Relaxed structures: GaSn15Si12Ge20

A second Ga atom was put on Sn sites at different distances from the first, in Ga-doped Sn4Si3Ge5. All runs used one cell of 48 atoms, in which the atoms and the lattice relaxed.

GaSn15Si12Ge20 (P1), relaxed in r2SCAN:
48
Lattice="0.0089 -8.2662 6.8674 -0.0002 -8.2676 -6.8692 10.8088 2.0611 0.0075" pbc="T T T"
Si 8.459 -6.206 -6.381
Ge 1.137 -10.297 -3.961
Ge 1.121 -6.244 -3.96
Si 8.344 -6.213 -3.976
Ga 4.954 -8.271 -3.78
Sn 4.943 -4.171 -3.789
Sn 2.301 -12.395 -2.989
Ge 6.187 -10.211 -3.011
Sn 2.463 -8.265 -3.029
Sn 9.536 -8.263 -2.952
Ge 6.176 -6.323 -3.01
Sn 2.29 -4.144 -2.988
Sn 9.519 -4.155 -2.946
Ge 6.245 -10.329 -0.553
Ge 6.241 -6.212 -0.553
Ge 6.233 -14.499 -0.496
Ge 6.227 -2.042 -0.495
Ge 2.234 -12.405 -0.359
Ge 2.232 -8.266 -0.402
Ge 2.229 -4.13 -0.359
Si 9.55 -12.406 -0.291
Si 9.548 -8.271 -0.296
Si 9.542 -4.139 -0.291
Ge 2.262 0.001 -0.331
Si 9.545 -0.004 -0.287
Sn 4.846 -12.398 0.296
Sn 4.83 -8.271 0.297
Sn 4.841 -4.143 0.297
Ge 1.073 -14.474 0.447
Ge 1.075 -10.327 0.428
Ge 1.071 -6.208 0.43
Ge 1.069 -2.06 0.448
Si 8.462 -10.338 0.477
Si 8.458 -6.207 0.478
Si 8.463 -2.071 0.488
Sn 4.844 -0.004 0.472
Ge 1.119 -10.33 2.89
Si 8.384 -10.345 2.887
Ge 1.108 -6.203 2.892
Si 8.374 -6.206 2.887
Si 8.357 -2.06 2.894
Sn 4.936 -8.271 3.071
Sn 4.954 -4.099 3.079
Ge 6.245 -10.346 3.918
Sn 2.303 -8.264 3.911
Sn 9.528 -8.272 3.924
Ge 6.239 -6.194 3.918
Sn 9.513 -4.13 3.922

GaSn15Si12Ge20 (P1), relaxed in PBEsol:
48
Lattice="0.0076 -8.2497 6.8454 -0.0014 -8.2509 -6.8468 10.7866 2.0585 0.0073" pbc="T T T"
Si 8.446 -6.191 -6.361
Si 8.332 -6.197 -3.966
Ge 1.13 -10.274 -3.947
Ge 1.113 -6.233 -3.946
Ga 4.939 -8.253 -3.766
Sn 4.933 -4.162 -3.774
Sn 2.295 -12.37 -2.979
Ge 6.176 -10.187 -3.005
Sn 2.458 -8.248 -3.019
Ge 6.166 -6.313 -3.005
Sn 2.284 -4.137 -2.979
Sn 9.511 -8.245 -2.937
Sn 9.494 -4.145 -2.929
Ge 6.235 -10.307 -0.55
Ge 6.232 -6.198 -0.55
Ge 6.221 -14.471 -0.49
Ge 6.217 -2.035 -0.489
Ge 2.227 -12.381 -0.354
Ge 2.224 -8.25 -0.399
Ge 2.223 -4.121 -0.354
Si 9.523 -12.38 -0.288
Si 9.522 -8.254 -0.293
Si 9.517 -4.129 -0.287
Ge 2.257 0 -0.325
Si 9.52 -0.003 -0.284
Sn 4.832 -12.371 0.292
Sn 4.816 -8.253 0.29
Sn 4.829 -4.134 0.292
Ge 1.065 -14.445 0.441
Ge 1.067 -10.307 0.421
Ge 1.065 -6.195 0.423
Ge 1.063 -2.056 0.442
Si 8.448 -10.316 0.475
Si 8.445 -6.193 0.475
Si 8.45 -2.066 0.486
Sn 4.83 -0.003 0.471
Ge 1.113 -10.308 2.88
Si 8.372 -10.321 2.874
Ge 1.102 -6.19 2.882
Si 8.363 -6.193 2.874
Si 8.346 -2.055 2.881
Sn 4.923 -8.254 3.06
Sn 4.945 -4.09 3.072
Ge 6.235 -10.323 3.904
Sn 9.504 -8.254 3.918
Sn 2.297 -8.247 3.9
Ge 6.229 -6.182 3.905
Sn 9.489 -4.121 3.915

GaSn7Si6Ge10 (P1), close pair, relaxed in r2SCAN:
48
Lattice="0.0029 -8.2212 6.8613 -0.011 -8.221 -6.8611 10.7717 2.0606 0.0111" pbc="T T T"
Si 8.42 -6.162 -6.369
Si 8.298 -6.176 -3.971
Ge 1.203 -10.118 -3.923
Ge 1.182 -6.327 -3.922
Sn 4.909 -4.152 -3.779
Ga 4.747 -8.219 -3.713
Sn 2.259 -12.295 -2.985
Ge 6.143 -10.11 -3.002
Ga 2.412 -8.217 -3.003
Sn 9.541 -8.202 -2.95
Ge 6.132 -6.325 -3
Sn 2.251 -4.153 -2.985
Sn 9.515 -4.135 -2.944
Ge 6.219 -10.258 -0.553
Ge 6.217 -6.18 -0.552
Ge 6.194 -14.424 -0.486
Ge 2.204 -8.22 -0.545
Ge 6.203 -2.016 -0.485
Ge 2.204 -12.341 -0.357
Ge 2.207 -4.102 -0.358
Si 9.513 -12.328 -0.278
Si 9.516 -8.215 -0.298
Si 9.51 -4.106 -0.294
Ge 2.252 0.001 -0.334
Si 9.526 0.007 -0.277
Sn 4.807 -12.319 0.3
Sn 4.761 -8.219 0.275
Sn 4.81 -4.117 0.3
Ge 1.079 -10.245 0.409
Ge 1.076 -6.194 0.41
Ge 1.062 -14.399 0.484
Si 8.427 -10.267 0.481
Si 8.426 -6.163 0.478
Ge 1.074 -2.041 0.485
Si 8.435 -2.048 0.489
Sn 4.807 0.002 0.519
Ge 1.119 -10.276 2.865
Si 8.358 -10.282 2.886
Ge 1.104 -6.156 2.867
Si 8.341 -6.16 2.884
Si 8.325 -2.019 2.888
Sn 4.904 -8.225 3.046
Sn 4.927 -4.063 3.081
Ge 6.225 -10.29 3.927
Sn 2.283 -8.216 3.914
Sn 9.504 -8.216 3.931
Ge 6.215 -6.162 3.926
Sn 9.479 -4.09 3.929

GaSn7Si6Ge10 (P1), close pair, relaxed in PBEsol:
48
Lattice="0.0023 -8.1982 6.8414 -0.0113 -8.1981 -6.8414 10.7499 2.0554 0.0108" pbc="T T T"
Si 8.408 -6.143 -6.351
Si 8.288 -6.156 -3.963
Ge 1.199 -10.082 -3.91
Ge 1.173 -6.318 -3.909
Sn 4.898 -4.143 -3.765
Ga 4.73 -8.197 -3.694
Sn 2.253 -12.26 -2.978
Ge 6.136 -10.074 -3.001
Ga 2.411 -8.193 -2.991
Ge 6.124 -6.316 -2.999
Sn 2.244 -4.145 -2.978
Sn 9.52 -8.179 -2.938
Sn 9.492 -4.12 -2.93
Ge 6.21 -10.23 -0.554
Ge 6.209 -6.163 -0.553
Ge 6.184 -14.387 -0.48
Ge 2.194 -8.196 -0.544
Ge 6.191 -2.008 -0.479
Ge 2.198 -12.306 -0.355
Ge 2.201 -4.089 -0.356
Si 9.489 -12.292 -0.277
Si 9.491 -8.192 -0.297
Si 9.487 -4.094 -0.292
Ge 2.25 0.002 -0.327
Si 9.502 0.008 -0.275
Sn 4.795 -12.283 0.296
Sn 4.747 -8.196 0.266
Sn 4.798 -4.108 0.296
Ge 1.072 -10.215 0.404
Ge 1.07 -6.177 0.405
Ge 1.055 -14.358 0.481
Si 8.412 -10.237 0.479
Si 8.413 -6.145 0.475
Ge 1.067 -2.035 0.482
Si 8.422 -2.042 0.486
Sn 4.797 0.002 0.525
Si 8.346 -10.251 2.874
Ge 1.114 -10.246 2.857
Ge 1.097 -6.14 2.859
Si 8.329 -6.142 2.871
Si 8.317 -2.013 2.875
Sn 4.893 -8.203 3.032
Sn 4.918 -4.048 3.075
Ge 6.215 -10.262 3.915
Sn 2.281 -8.192 3.906
Sn 9.481 -8.192 3.926
Ge 6.204 -6.146 3.914
Sn 9.455 -4.078 3.923

GaSn7Si6Ge10 (P1), middle pair, relaxed in r2SCAN:
48
Lattice="0.0025 -8.2056 6.8645 -0.0094 -8.2055 -6.8643 10.7863 2.0559 0.0095" pbc="T T T"
Si 8.422 -6.149 -6.375
Ge 1.132 -10.209 -3.959
Ge 1.113 -6.205 -3.957
Si 8.305 -6.159 -3.973
Ga 4.917 -8.204 -3.794
Sn 4.924 -4.143 -3.792
Sn 2.28 -12.309 -2.976
Ge 6.174 -10.123 -2.957
Sn 2.45 -8.202 -2.973
Ge 6.167 -6.285 -2.956
Sn 2.275 -4.109 -2.976
Sn 9.517 -8.191 -2.935
Sn 9.492 -4.115 -2.932
Ge 6.202 -14.379 -0.51
Ge 6.17 -10.118 -0.504
Ge 6.167 -6.287 -0.503
Ge 6.212 -2.031 -0.509
Ge 2.219 -12.306 -0.349
Si 9.504 -12.296 -0.284
Ge 2.364 -8.205 -0.343
Si 9.534 -8.194 -0.285
Ge 2.218 -4.109 -0.35
Si 9.518 -4.113 -0.285
Ge 2.254 0.003 -0.345
Si 9.524 0.004 -0.283
Sn 4.828 -12.263 0.289
Ga 4.802 -8.202 0.286
Sn 4.827 -4.142 0.289
Ge 1.089 -10.218 0.42
Ge 1.078 -6.195 0.421
Ge 1.068 -2.044 0.45
Ge 1.052 -14.363 0.451
Si 8.411 -10.235 0.475
Si 8.405 -6.161 0.474
Si 8.439 -2.051 0.489
Sn 4.819 0.001 0.467
Si 8.347 -10.256 2.881
Ge 1.112 -10.24 2.879
Sn 4.917 -8.206 2.893
Ge 1.099 -6.166 2.881
Si 8.338 -6.149 2.879
Si 8.327 -2.03 2.892
Sn 4.937 -4.058 3.072
Ge 6.212 -10.237 3.911
Sn 2.336 -8.202 3.901
Sn 9.506 -8.2 3.93
Ge 6.207 -6.177 3.911
Sn 9.49 -4.092 3.931

GaSn7Si6Ge10 (P1), middle pair, relaxed in PBEsol:
48
Lattice="0.0017 -8.1864 6.8468 -0.0106 -8.1863 -6.8466 10.7592 2.0524 0.0097" pbc="T T T"
Si 8.404 -6.134 -6.359
Si 8.287 -6.142 -3.967
Ge 1.126 -10.183 -3.948
Ge 1.105 -6.193 -3.946
Ga 4.901 -8.184 -3.782
Sn 4.914 -4.134 -3.781
Sn 2.274 -12.281 -2.968
Ge 6.159 -10.096 -2.95
Sn 2.444 -8.183 -2.963
Sn 2.27 -4.1 -2.969
Sn 9.488 -8.171 -2.923
Ge 6.152 -6.273 -2.949
Sn 9.463 -4.103 -2.919
Ge 6.186 -14.348 -0.504
Ge 6.155 -10.089 -0.498
Ge 6.151 -6.275 -0.498
Ge 6.197 -2.023 -0.504
Ge 2.214 -12.277 -0.345
Si 9.474 -12.266 -0.281
Ge 2.354 -8.185 -0.339
Si 9.503 -8.174 -0.282
Ge 2.215 -4.101 -0.346
Si 9.488 -4.102 -0.282
Ge 2.248 0.003 -0.341
Si 9.496 0.005 -0.281
Sn 4.817 -12.233 0.285
Ga 4.782 -8.182 0.277
Sn 4.817 -4.132 0.285
Ge 1.043 -14.329 0.446
Ge 1.081 -10.194 0.413
Ge 1.07 -6.181 0.414
Ge 1.063 -2.04 0.445
Si 8.391 -10.21 0.473
Si 8.386 -6.145 0.472
Si 8.421 -2.045 0.488
Sn 4.804 0.002 0.468
Ge 1.106 -10.214 2.87
Si 8.331 -10.23 2.869
Sn 4.905 -8.187 2.878
Ge 1.093 -6.153 2.871
Si 8.322 -6.133 2.868
Si 8.311 -2.025 2.881
Sn 4.927 -4.046 3.066
Ge 6.197 -10.21 3.899
Sn 2.334 -8.182 3.893
Sn 9.478 -8.179 3.926
Ge 6.192 -6.166 3.9
Sn 9.462 -4.081 3.927

GaSn7Si6Ge10 (P1), far pair, relaxed in r2SCAN:
48
Lattice="0.0018 -8.2121 6.8587 -0.01 -8.2116 -6.858 10.7863 2.0583 0.0093" pbc="T T T"
Si 8.443 -6.163 -6.339
Ge 1.111 -6.205 -3.953
Ge 0.943 -10.219 -3.904
Si 8.386 -6.279 -3.934
Ga 4.913 -8.22 -3.773
Sn 4.931 -4.151 -3.784
Sn 2.256 -12.262 -2.994
Ge 6.217 -10.13 -3.001
Sn 2.413 -8.257 -3.033
Ge 6.199 -6.297 -3.001
Sn 2.276 -4.113 -2.971
Ga 9.476 -8.198 -2.914
Sn 9.482 -4.153 -2.938
Ge 6.237 -10.254 -0.554
Ge 6.233 -6.167 -0.555
Ge 6.223 -14.397 -0.486
Ge 6.235 -2.021 -0.486
Ge 2.212 -12.318 -0.369
Ge 2.215 -8.215 -0.41
Si 9.513 -8.206 -0.426
Si 9.512 -12.318 -0.287
Ge 2.21 -4.092 -0.345
Si 9.514 -4.098 -0.287
Ge 2.249 -0.008 -0.32
Si 9.53 0.006 -0.292
Sn 4.813 -12.306 0.296
Sn 4.802 -8.21 0.299
Sn 4.82 -4.109 0.296
Ge 1.055 -14.373 0.449
Ge 1.032 -10.257 0.402
Ge 1.061 -6.169 0.432
Si 8.453 -10.24 0.462
Si 8.45 -6.174 0.462
Ge 1.052 -2.044 0.495
Si 8.456 -2.037 0.52
Sn 4.825 0.002 0.473
Ge 1.102 -10.26 2.858
Si 8.367 -10.274 2.866
Ge 1.105 -6.15 2.889
Si 8.354 -6.143 2.866
Si 8.414 -1.917 2.925
Sn 4.912 -8.213 3.07
Sn 4.93 -4.046 3.074
Ge 6.245 -10.279 3.923
Sn 2.281 -8.214 3.918
Sn 9.503 -8.207 3.923
Ge 6.231 -6.142 3.922
Sn 9.482 -4.061 3.919

GaSn7Si6Ge10 (P1), far pair, relaxed in PBEsol:
48
Lattice="0.0015 -8.1917 6.8388 -0.0106 -8.1912 -6.8381 10.7606 2.0538 0.0096" pbc="T T T"
Si 8.429 -6.147 -6.32
Ge 0.921 -10.191 -3.889
Si 8.376 -6.266 -3.926
Ge 1.104 -6.193 -3.94
Ga 4.899 -8.2 -3.756
Sn 4.918 -4.141 -3.77
Sn 2.251 -12.225 -2.99
Ge 6.208 -10.104 -2.999
Sn 2.408 -8.243 -3.028
Ge 6.188 -6.283 -2.999
Sn 2.27 -4.103 -2.962
Ga 9.44 -8.178 -2.892
Sn 9.452 -4.142 -2.924
Ge 6.227 -10.229 -0.553
Ge 6.225 -6.152 -0.554
Ge 6.211 -14.363 -0.479
Ge 6.222 -2.014 -0.48
Ge 2.206 -12.287 -0.37
Ge 2.207 -8.193 -0.411
Si 9.485 -8.185 -0.422
Si 9.485 -12.287 -0.286
Ge 2.205 -4.08 -0.34
Si 9.486 -4.087 -0.285
Ge 2.244 -0.008 -0.313
Si 9.503 0.006 -0.291
Sn 4.799 -12.274 0.292
Sn 4.788 -8.19 0.29
Sn 4.808 -4.101 0.291
Ge 1.048 -14.336 0.445
Ge 1.025 -10.231 0.395
Ge 1.055 -6.152 0.427
Si 8.438 -10.213 0.461
Si 8.435 -6.159 0.462
Ge 1.046 -2.037 0.494
Si 8.441 -2.031 0.519
Sn 4.811 0.003 0.475
Ge 1.095 -10.234 2.848
Si 8.354 -10.248 2.854
Ge 1.1 -6.133 2.882
Si 8.34 -6.126 2.855
Si 8.406 -1.91 2.913
Sn 4.898 -8.194 3.058
Sn 4.921 -4.037 3.066
Ge 6.234 -10.253 3.911
Sn 2.276 -8.194 3.909
Sn 9.475 -8.186 3.917
Ge 6.219 -6.129 3.911
Sn 9.454 -4.05 3.912

Sn4Si3Ge5 (P1), relaxed in r2SCAN:
48
Lattice="0.0039 -8.3204 6.8733 -0.0056 -8.3203 -6.8732 10.8553 2.0812 0.0075" pbc="T T T"
Si 8.497 -6.239 -6.388
Ge 1.11 -10.4 -3.967
Ge 1.11 -6.24 -3.967
Si 8.412 -6.239 -3.975
Sn 4.954 -8.32 -3.793
Sn 4.954 -4.16 -3.791
Sn 2.305 -12.48 -2.985
Ge 6.26 -10.4 -2.975
Sn 2.306 -8.32 -2.985
Sn 9.557 -8.319 -2.952
Ge 6.261 -6.24 -2.975
Sn 2.305 -4.16 -2.985
Sn 9.557 -4.159 -2.952
Ge 6.263 -14.559 -0.509
Ge 6.262 -10.399 -0.509
Ge 6.265 -6.24 -0.509
Ge 6.265 -2.08 -0.509
Ge 2.236 -12.481 -0.351
Ge 2.237 -8.322 -0.351
Ge 2.235 -4.161 -0.352
Ge 2.235 0 -0.351
Si 9.582 -12.479 -0.289
Si 9.583 -8.32 -0.289
Si 9.584 -4.159 -0.289
Si 9.583 0.001 -0.289
Sn 4.856 -12.479 0.297
Sn 4.856 -8.319 0.297
Sn 4.856 -4.16 0.295
Sn 4.857 0.001 0.295
Ge 1.065 -14.56 0.439
Ge 1.067 -10.401 0.439
Ge 1.067 -6.242 0.439
Ge 1.067 -2.08 0.439
Si 8.501 -10.399 0.484
Si 8.503 -6.239 0.485
Si 8.503 -2.079 0.485
Ge 1.115 -10.4 2.907
Si 8.416 -10.399 2.898
Ge 1.115 -6.24 2.906
Si 8.417 -6.239 2.898
Si 8.417 -2.079 2.899
Sn 4.959 -8.32 3.083
Sn 4.959 -4.16 3.08
Ge 6.265 -10.4 3.899
Sn 2.31 -8.32 3.889
Sn 9.562 -8.319 3.921
Ge 6.266 -6.239 3.899
Sn 9.563 -4.159 3.921

Sn4Si3Ge5 (P1), relaxed in PBEsol:
48
Lattice="0.0002 -8.3048 6.8478 -0.0076 -8.3045 -6.8474 10.8284 2.081 0.0061" pbc="T T T"
Si 8.483 -6.224 -6.367
Ge 1.1 -10.381 -3.953
Ge 1.102 -6.227 -3.954
Si 8.397 -6.224 -3.967
Sn 4.936 -8.302 -3.777
Sn 4.938 -4.15 -3.778
Sn 2.294 -12.457 -2.972
Ge 6.248 -10.378 -2.965
Sn 2.294 -8.304 -2.972
Ge 6.25 -6.226 -2.965
Sn 2.297 -4.152 -2.972
Sn 9.527 -8.301 -2.934
Sn 9.528 -4.149 -2.934
Ge 6.247 -14.527 -0.505
Ge 6.253 -10.374 -0.503
Ge 6.255 -6.224 -0.503
Ge 6.254 -2.071 -0.505
Ge 2.223 -12.461 -0.344
Si 9.547 -12.453 -0.285
Ge 2.221 -8.308 -0.345
Si 9.549 -8.301 -0.286
Ge 2.224 -4.154 -0.345
Si 9.55 -4.148 -0.286
Ge 2.229 -0.003 -0.345
Si 9.552 0.004 -0.286
Sn 4.837 -12.451 0.288
Sn 4.836 -8.299 0.285
Sn 4.839 -4.148 0.286
Sn 4.842 0.005 0.289
Ge 1.054 -14.536 0.432
Ge 1.056 -10.384 0.431
Ge 1.057 -6.23 0.431
Ge 1.059 -2.077 0.432
Si 8.487 -10.376 0.482
Si 8.489 -6.224 0.483
Si 8.489 -2.072 0.481
Ge 1.104 -10.38 2.894
Si 8.399 -10.377 2.882
Ge 1.106 -6.228 2.894
Si 8.401 -6.224 2.882
Si 8.403 -2.072 2.882
Sn 4.94 -8.302 3.067
Sn 4.942 -4.149 3.068
Ge 6.251 -10.378 3.882
Sn 2.299 -8.304 3.875
Sn 9.531 -8.301 3.914
Ge 6.252 -6.226 3.881
Sn 9.533 -4.148 3.914
